Computed properties of LaFeS3 (Pnma)

This crystal was built from LaFeO3 (Pnma) by replacing O by S.

How was it computed?
PBEsol: plane-wave DFT (VASP), gave the structure
r2SCAN: meta-GGA DFT (VASP), at the PBEsol geometry

Computing times, on virtual CPUs of a shared Intel Xeon server
Method | k-points | One run
PBEsol (VASP) | 5×3×5 | 3.3 min on 16 CPUs
r2SCAN (VASP) | 5×3×5 | 44 min on 8 CPUs
One run is the wall time to compute the 20-atom cell from scratch, at fixed geometry with those k-points, plus any analysis of its bands, orbitals and charges, which differs between methods.

A machine-learned potential finds that this structure, once disturbed, distorts and gains at least 5 meV per atom. The formation energy's elemental references include the S8 molecule. The density of states is a broadened average over interpolated bands, and can be 20% or more from the value at the Fermi level itself. The spins were started parallel, and another order may lie lower.

What does the calculation predict?
Property | PBEsol | r2SCAN
Formation energy (eV/atom) | −1.270 | n/a
Spin moment per atom (μB) | 0.53 | 0.63
Volume per atom (Å³) | 18.61 | n/a
Density of states within 0.4 eV of E_F (states/eV per atom) | 0.75 | 0.44

It has no band gap in PBEsol, and the states at the Fermi level are mainly Fe d. PBEsol+DMFT in the program w2dynamics has no result, as it moved more charge than its fixed density allows.

Where are the atoms?
{"space_group": "Pnma (No. 62)", "abc_angstrom": [6.787, 9.108, 6.021], "angles": [90, 90, 90], "sites": [["S", "4c", 0.0045, 0.25, 0.9277], ["S", "8d", 0.3064, 0.0361, 0.1833], ["Fe", "4a", 0, 0, 0], ["La", "4c", 0.0965, 0.25, 0.4561]]}